Relaxed structures: BeSe

In BeSe, one Se atom in 18 was replaced by S or As. All runs used one cell of 36 atoms, in which the atoms and the lattice relaxed.

BeSe (P-3m1), relaxed in rVV10:
{"group": "P-3m1", "cell": {"a": 3.671, "c": 6.42}, "sites": [["Be", "2d", "1/3", "2/3", 0.3755], ["Se", "2d", "1/3", "2/3", 0.7395]]}

S substituting for Se in BeSe (P-3m1), 1 in 18, relaxed in r2SCAN+D3(BJ):
{"group": "R3m", "cell": {"a": 10.87, "c": 19.099}, "sites": [["Be", "3a", 0, 0, 0.069], ["Be", "3a", 0, 0, 0.4036], ["Be", "3a", 0, 0, 0.7368], ["Be", "9b", 0.1082, 0.2164, 0.1528], ["Be", "9b", 0.111, 0.5555, 0.4861], ["Be", "9b", 0.1111, 0.2221, 0.4863], ["Be", "18c", 0.0001, 0.333, 0.07], ["S", "3a", 0, 0, 0.1817], ["Se", "3a", 0, 0, 0.5245], ["Se", "3a", 0, 0, 0.8575], ["Se", "9b", 0.1109, 0.5554, 0.6981], ["Se", "9b", 0.1111, 0.2221, 0.3656], ["Se", "9b", 0.1111, 0.5555, 0.3653], ["Se", "18c", 0.0017, 0.335, 0.8574]]}

S substituting for Se in BeSe (P-3m1), 1 in 18, relaxed in rVV10:
{"group": "R3m", "cell": {"a": 10.98, "c": 19.227}, "sites": [["Be", "3a", 0, 0, 0.0687], ["Be", "3a", 0, 0, 0.4034], ["Be", "3a", 0, 0, 0.7367], ["Be", "9b", 0.108, 0.2159, 0.1531], ["Be", "9b", 0.111, 0.5555, 0.4863], ["Be", "9b", 0.111, 0.222, 0.4864], ["Be", "18c", 0.0001, 0.333, 0.0699], ["S", "3a", 0, 0, 0.1815], ["Se", "3a", 0, 0, 0.5251], ["Se", "3a", 0, 0, 0.8581], ["Se", "9b", 0.1108, 0.5554, 0.6975], ["Se", "9b", 0.1111, 0.2222, 0.3649], ["Se", "9b", 0.1111, 0.5556, 0.3647], ["Se", "18c", 0.0017, 0.335, 0.8581]]}

As substituting for Se in BeSe (P-3m1), 1 in 18, spin-polarized, relaxed in r2SCAN+D3(BJ):
{"group": "R3m", "cell": {"a": 10.867, "c": 19.203}, "sites": [["As", "3a", 0, 0, 0.197], ["Be", "3a", 0, 0, 0.0786], ["Be", "3a", 0, 0, 0.4028], ["Be", "3a", 0, 0, 0.7366], ["Be", "9b", 0.1095, 0.219, 0.1506], ["Be", "9b", 0.1111, 0.2221, 0.4844], ["Be", "9b", 0.1111, 0.2222, 0.8185], ["Be", "18c", 0.0003, 0.3326, 0.0702], ["Se", "3a", 0, 0, 0.523], ["Se", "3a", 0, 0, 0.8567], ["Se", "9b", 0.1107, 0.2213, 0.0313], ["Se", "9b", 0.1109, 0.5555, 0.3651], ["Se", "9b", 0.1111, 0.5555, 0.0318], ["Se", "18c", 0.0005, 0.3337, 0.8566]]}

As substituting for Se in BeSe (P-3m1), 1 in 18, spin-polarized, relaxed in rVV10:
{"group": "R3m", "cell": {"a": 10.977, "c": 19.329}, "sites": [["As", "3a", 0, 0, 0.1983], ["Be", "3a", 0, 0, 0.0798], ["Be", "3a", 0, 0, 0.4027], ["Be", "3a", 0, 0, 0.7365], ["Be", "9b", 0.109, 0.2179, 0.1505], ["Be", "9b", 0.1111, 0.2222, 0.8186], ["Be", "9b", 0.1111, 0.5555, 0.151], ["Be", "18c", 0.0004, 0.3326, 0.0701], ["Se", "3a", 0, 0, 0.5236], ["Se", "3a", 0, 0, 0.8574], ["Se", "9b", 0.1105, 0.221, 0.0306], ["Se", "9b", 0.1109, 0.5555, 0.3645], ["Se", "9b", 0.1111, 0.2222, 0.3643], ["Se", "18c", 0.0005, 0.3338, 0.8571]]}
